Relaxed structures: CaTi2N3

Films of CaTi2N3 with (010) faces were cut to different thicknesses. Each has the bulk's composition, and bare surfaces. Indices refer to the conventional cell of the ordered crystal (Immm). The in-plane lattice was held at the bulk's, and all atoms relaxed.

The (010) surface of CaTi2N3 (Immm), 4.1 Å film, relaxed in r2SCAN (VASP):
12
Lattice="10.3128 0 0 0 3.3329 0 0 0 15.0638" pbc="T T F"
N 2.978 0 6.421
N 7.335 0 6.421
Ti 1.899 1.666 6.62
Ca 5.156 1.666 6.567
Ti 8.413 1.666 6.62
N 0 1.666 6.709
Ti 3.257 0 8.444
N 5.156 0 8.355
Ti 7.056 0 8.444
Ca 0 0 8.496
N 2.179 1.666 8.643
N 8.134 1.666 8.643

The (010) surface of CaTi2N3 (Immm), 4.1 Å film, relaxed in PBEsol (Quantum ESPRESSO):
12
Lattice="10.2443 0 0 0 3.2961 0 0 0 15.0638" pbc="T T F"
N 2.975 0 6.433
N 7.269 0 6.433
Ti 1.893 1.648 6.62
Ca 5.122 1.648 6.596
Ti 8.351 1.648 6.62
N 0 1.648 6.707
Ti 3.229 0 8.444
N 5.122 0 8.357
Ti 7.016 0 8.444
Ca 0 0 8.468
N 2.147 1.648 8.631
N 8.098 1.648 8.631

The (010) surface of CaTi2N3 (Immm), 6.2 Å film, relaxed in r2SCAN (VASP):
18
Lattice="10.3128 0 0 0 3.3329 0 0 0 17.1276" pbc="T T F"
N 2.982 0 6.445
N 7.331 0 6.445
N 0 1.666 6.587
Ti 1.896 1.666 6.584
Ti 8.417 1.666 6.584
Ca 5.156 1.666 6.684
Ca 0 0 8.564
Ti 3.203 0 8.564
N 5.156 0 8.564
Ti 7.11 0 8.564
N 2.061 1.666 8.564
N 8.251 1.666 8.564
Ca 5.156 1.666 10.444
N 0 1.666 10.54
Ti 1.896 1.666 10.544
Ti 8.417 1.666 10.544
N 2.982 0 10.683
N 7.331 0 10.683

The (010) surface of CaTi2N3 (Immm), 6.2 Å film, relaxed in PBEsol (Quantum ESPRESSO):
18
Lattice="10.2443 0 0 0 3.2961 0 0 0 17.1276" pbc="T T F"
N 2.979 0 6.464
N 7.266 0 6.464
N 0 1.648 6.601
Ti 1.889 1.648 6.597
Ti 8.356 1.648 6.597
Ca 5.122 1.648 6.714
Ca 0 0 8.564
Ti 3.178 0 8.564
N 5.122 0 8.564
Ti 7.066 0 8.564
N 2.034 1.648 8.564
N 8.21 1.648 8.564
Ca 5.122 1.648 10.413
N 0 1.648 10.526
Ti 1.889 1.648 10.53
Ti 8.356 1.648 10.53
N 2.979 0 10.664
N 7.266 0 10.664

The (010) surface of CaTi2N3 (Immm), 8.3 Å film, relaxed in r2SCAN (VASP):
24
Lattice="10.3128 0 0 0 3.3329 0 0 0 19.1914" pbc="T T F"
N 2.97 0 6.422
N 7.343 0 6.422
N 0 1.666 6.611
Ti 1.892 1.666 6.588
Ca 5.156 1.666 6.649
Ti 8.421 1.666 6.588
N 5.156 0 8.501
Ca 0 0 8.601
Ti 3.207 0 8.56
Ti 7.106 0 8.56
N 2.08 1.666 8.557
N 8.233 1.666 8.557
N 3.077 0 10.634
N 7.236 0 10.634
Ti 1.949 1.666 10.632
Ca 5.156 1.666 10.59
Ti 8.364 1.666 10.632
N 0 1.666 10.69
Ca 0 0 12.543
Ti 3.265 0 12.603
N 5.156 0 12.58
Ti 7.048 0 12.603
N 2.186 1.666 12.77
N 8.127 1.666 12.77

The (010) surface of CaTi2N3 (Immm), 8.3 Å film, relaxed in PBEsol (Quantum ESPRESSO):
24
Lattice="10.2443 0 0 0 3.2961 0 0 0 19.1914" pbc="T T F"
N 2.968 0 6.449
N 7.277 0 6.449
N 0 1.648 6.635
Ti 1.885 1.648 6.61
Ti 8.36 1.648 6.61
Ca 5.122 1.648 6.691
N 5.122 0 8.513
Ca 0 0 8.61
Ti 3.184 0 8.57
Ti 7.06 0 8.57
N 2.051 1.648 8.567
N 8.194 1.648 8.567
N 3.071 0 10.624
N 7.173 0 10.624
Ti 1.938 1.648 10.621
Ca 5.122 1.648 10.582
Ti 8.306 1.648 10.621
N 0 1.648 10.678
Ca 0 0 12.5
Ti 3.237 0 12.581
N 5.122 0 12.556
Ti 7.007 0 12.581
N 2.155 1.648 12.742
N 8.09 1.648 12.742
